Crystal record: Cs2NiPd2Se4 (Fmmm)

This crystal was built from Cs2Ni3Se4 (Fmmm) by replacing 66.7% of the Ni by Pd in an ordered pattern.

How was it computed?
VASP relaxed the cell in PBE, with PBE PAW potentials (Ni, Se, Pd, Cs_sv), a 450 eV cutoff, Gaussian smearing of 0.02 eV. That geometry also served for mBJ (VASP). A copy was also relaxed with the machine-learned potential SevenNet-0.

Computing times, on virtual CPUs of a shared server
Method | k-points | One run
PBE (VASP) | 5×5×5 | 3 min on 2 CPUs
mBJ (VASP) | 5×5×5 | 19 min on 2 CPUs
SevenNet-0 | n/a | under 1 s on 1 CPU
One run is the wall time to compute the 9-atom cell from scratch, at fixed geometry with those k-points, plus any analysis of its bands, orbitals and charges, which differs between methods.

The properties listed below are for a state with no moment on Ni. In PBE, the conduction edge lies off the points of symmetry and was only roughly located, which at times puts the electron mass 10% or more off.

What does the calculation predict?
Property | Method and value
Band gap (eV) | PBE gives 0.76, mBJ gives 1.23
Formation energy (eV/atom) | PBE gives −0.730, SevenNet-0 gives −0.728
Volume per atom (Å³) | PBE gives 30.39, SevenNet-0 gives 29.53
Bulk modulus (GPa) | SevenNet-0 gives 15
Harmonic-mean electron mass (m_e) | PBE gives 0.863
Shear modulus (GPa) | SevenNet-0 gives 6
Debye temperature from elasticity (K) | SevenNet-0 gives 115

In PBE the gap is indirect; the valence edge is mainly Ni d and Se p; the conduction edge is mainly Pd d, Se p and Ni d.

What is known of its stability?
At 0 K, local-orbital PBE in the program CP2K finds no imaginary vibration at the zone centre. Its PBE energy of mixing from Cs2Ni3Se4 and Cs2Pd3Se4 in the Fmmm structure is −4 meV/atom.

Where are the atoms?
The crystal is orthorhombic (Fmmm). Its primitive cell in extended XYZ format, in Å:
9
Lattice="0 5.4473 7.5386 3.3304 0 7.5386 3.3304 5.4473 0" pbc="T T T"
Pd 1.665 2.724 0
Pd 1.665 2.724 7.539
Ni 0 0 0
Se 3.33 9.156 9.109
Se 3.33 1.739 5.968
Se 3.33 9.156 5.968
Se 3.33 1.739 9.109
Cs 3.33 5.447 5.241
Cs 3.33 5.447 9.837